Tetragonal La5Au from first principles

The starting structure is a calculated one from the Alexandria database (agm003196037).

We optimised the atoms and lattice with plane-wave r2SCAN in VASP, keeping the symmetry. We then ran optPBE-vdW (VASP) on the result. For comparison we relaxed it with PBEsol (Quantum ESPRESSO) and the machine-learned potential SevenNet-0.

Computing times, on virtual CPUs of a shared Intel Xeon server
Method | k-points | One run
r2SCAN (VASP) | 10×10×3 | not given
PBEsol (Quantum ESPRESSO) | 10×10×3 | 2 min on 8 CPUs
optPBE-vdW (VASP) | 10×10×3 | not given
SevenNet-0 | n/a | under 1 s on 1 CPU
One run is the wall time to compute the 6-atom cell from scratch, at fixed geometry with those k-points, plus any analysis of its bands, orbitals and charges, which differs between methods.

optPBE-vdW is a nonlocal van der Waals functional whose exchange was fitted to molecular dimers. The density of states is a broadened average over interpolated bands, and can be 20% or more from the value at the Fermi level itself.

Formation energy (eV/atom): r2SCAN gives −0.281, PBEsol gives −0.242, SevenNet-0 gives −0.255
Volume per atom (Å³): r2SCAN gives 33.30, PBEsol gives 31.06, SevenNet-0 gives 34.25
Bulk modulus (GPa): SevenNet-0 gives 33
Density of states at E_F (states/eV per atom): r2SCAN gives 1.38, PBEsol gives 1.35, optPBE-vdW gives 1.54
Shear modulus (GPa): SevenNet-0 gives 5
Debye temperature from elasticity (K): SevenNet-0 gives 85
Highest phonon at Γ (cm⁻¹): SevenNet-0 gives 85

It has no band gap in r2SCAN, and the states at the Fermi level are mainly La d. r2SCAN in the program GPAW has no result, as it didn't converge within the allowed steps.

At 0 K, PBEsol in the program VASP finds no imaginary vibration at the zone centre.

data_La5Au
_symmetry_space_group_name_H-M 'P4/mmm'
_symmetry_Int_Tables_number 123
_cell_length_a 3.825
_cell_length_b 3.825
_cell_length_c 13.657
_cell_angle_alpha 90
_cell_angle_beta 90
_cell_angle_gamma 90
loop_
_atom_site_label
_atom_site_fract_x
_atom_site_fract_y
_atom_site_fract_z
La1 0 0 0
La2 0 0 0.3689
La3 0.5 0.5 0.1851
Au1 0.5 0.5 0.5